Relaxed structures: In4GaAlN6

In In4GaAlN6, every N atom was replaced by P or As. Each began in the structure of In4GaAlN6, and the atoms and the lattice relaxed within its symmetry.

In4GaAlN6 (P3m1), relaxed in r2SCAN (our DFT code):
{"group": "P3m1", "cell": {"a": 3.406, "c": 16.72}, "sites": [["Al", "1a", 0, 0, 0.5025], ["Ga", "1c", "2/3", "1/3", 0.0021], ["In", "1a", 0, 0, 0.1639], ["In", "1a", 0, 0, 0.8375], ["In", "1c", "2/3", "1/3", 0.3404], ["In", "1c", "2/3", "1/3", 0.6611], ["N", "1a", 0, 0, 0.2926], ["N", "1a", 0, 0, 0.6139], ["N", "1a", 0, 0, 0.9679], ["N", "1c", "2/3", "1/3", 0.1172], ["N", "1c", "2/3", "1/3", 0.4713], ["N", "1c", "2/3", "1/3", 0.7898]]}

In4GaAlN6 (P3m1), relaxed in SCAN+rVV10 (VASP):
{"group": "P3m1", "cell": {"a": 3.394, "c": 16.698}, "sites": [["Al", "1a", 0, 0, 0.5022], ["Ga", "1c", "2/3", "1/3", 0.0024], ["In", "1a", 0, 0, 0.1637], ["In", "1a", 0, 0, 0.838], ["In", "1c", "2/3", "1/3", 0.3402], ["In", "1c", "2/3", "1/3", 0.6613], ["N", "1a", 0, 0, 0.2921], ["N", "1a", 0, 0, 0.6136], ["N", "1a", 0, 0, 0.9681], ["N", "1c", "2/3", "1/3", 0.1173], ["N", "1c", "2/3", "1/3", 0.471], ["N", "1c", "2/3", "1/3", 0.79]]}

In4GaAlN6 (P3m1), relaxed in optB88-vdW (SIESTA):
{"group": "P3m1", "cell": {"a": 3.456, "c": 17.002}, "sites": [["Al", "1a", 0, 0, 0.5023], ["Ga", "1c", "2/3", "1/3", 0.002], ["In", "1a", 0, 0, 0.1642], ["In", "1a", 0, 0, 0.8374], ["In", "1c", "2/3", "1/3", 0.3411], ["In", "1c", "2/3", "1/3", 0.6608], ["N", "1a", 0, 0, 0.2929], ["N", "1a", 0, 0, 0.6134], ["N", "1a", 0, 0, 0.9675], ["N", "1c", "2/3", "1/3", 0.1173], ["N", "1c", "2/3", "1/3", 0.4718], ["N", "1c", "2/3", "1/3", 0.7894]]}

In4GaAlP6 (P3m1), relaxed in r2SCAN (our DFT code):
{"group": "P3m1", "cell": {"a": 4.061, "c": 20.104}, "sites": [["Al", "1a", 0, 0, 0.5008], ["Ga", "1c", "2/3", "1/3", 0.0014], ["In", "1a", 0, 0, 0.165], ["In", "1a", 0, 0, 0.8377], ["In", "1c", "2/3", "1/3", 0.338], ["In", "1c", "2/3", "1/3", 0.6649], ["P", "1a", 0, 0, 0.2918], ["P", "1a", 0, 0, 0.6187], ["P", "1a", 0, 0, 0.9653], ["P", "1c", "2/3", "1/3", 0.1192], ["P", "1c", "2/3", "1/3", 0.4656], ["P", "1c", "2/3", "1/3", 0.7916]]}

In4GaAlP6 (P3m1), relaxed in optB88-vdW (SIESTA):
{"group": "P3m1", "cell": {"a": 4.12, "c": 20.422}, "sites": [["Al", "1a", 0, 0, 0.5006], ["Ga", "1c", "2/3", "1/3", 0.0013], ["In", "1a", 0, 0, 0.1654], ["In", "1a", 0, 0, 0.8374], ["In", "1c", "2/3", "1/3", 0.3384], ["In", "1c", "2/3", "1/3", 0.6647], ["P", "1a", 0, 0, 0.2922], ["P", "1a", 0, 0, 0.6183], ["P", "1a", 0, 0, 0.9649], ["P", "1c", "2/3", "1/3", 0.1195], ["P", "1c", "2/3", "1/3", 0.4659], ["P", "1c", "2/3", "1/3", 0.7914]]}

In4GaAlAs6 (P3m1), relaxed in r2SCAN (our DFT code):
{"group": "P3m1", "cell": {"a": 4.204, "c": 20.817}, "sites": [["Al", "1a", 0, 0, 0.5007], ["As", "1a", 0, 0, 0.292], ["As", "1a", 0, 0, 0.6189], ["As", "1a", 0, 0, 0.9649], ["As", "1c", "2/3", "1/3", 0.1197], ["As", "1c", "2/3", "1/3", 0.4654], ["As", "1c", "2/3", "1/3", 0.7916], ["Ga", "1c", "2/3", "1/3", 0.0013], ["In", "1a", 0, 0, 0.1653], ["In", "1a", 0, 0, 0.8374], ["In", "1c", "2/3", "1/3", 0.3379], ["In", "1c", "2/3", "1/3", 0.665]]}

In4GaAlAs6 (P3m1), relaxed in SCAN+rVV10 (VASP):
{"group": "P3m1", "cell": {"a": 4.186, "c": 20.721}, "sites": [["Al", "1a", 0, 0, 0.5012], ["As", "1a", 0, 0, 0.2921], ["As", "1a", 0, 0, 0.6196], ["As", "1a", 0, 0, 0.9643], ["As", "1c", "2/3", "1/3", 0.1194], ["As", "1c", "2/3", "1/3", 0.4657], ["As", "1c", "2/3", "1/3", 0.7917], ["Ga", "1c", "2/3", "1/3", 0.0004], ["In", "1a", 0, 0, 0.1653], ["In", "1a", 0, 0, 0.8369], ["In", "1c", "2/3", "1/3", 0.338], ["In", "1c", "2/3", "1/3", 0.6654]]}

In4GaAlAs6 (P3m1), relaxed in optB88-vdW (SIESTA):
{"group": "P3m1", "cell": {"a": 4.275, "c": 21.19}, "sites": [["Al", "1a", 0, 0, 0.5007], ["As", "1a", 0, 0, 0.2923], ["As", "1a", 0, 0, 0.6188], ["As", "1a", 0, 0, 0.9644], ["As", "1c", "2/3", "1/3", 0.1199], ["As", "1c", "2/3", "1/3", 0.4656], ["As", "1c", "2/3", "1/3", 0.7913], ["Ga", "1c", "2/3", "1/3", 0.0011], ["In", "1a", 0, 0, 0.1657], ["In", "1a", 0, 0, 0.8371], ["In", "1c", "2/3", "1/3", 0.3383], ["In", "1c", "2/3", "1/3", 0.6648]]}
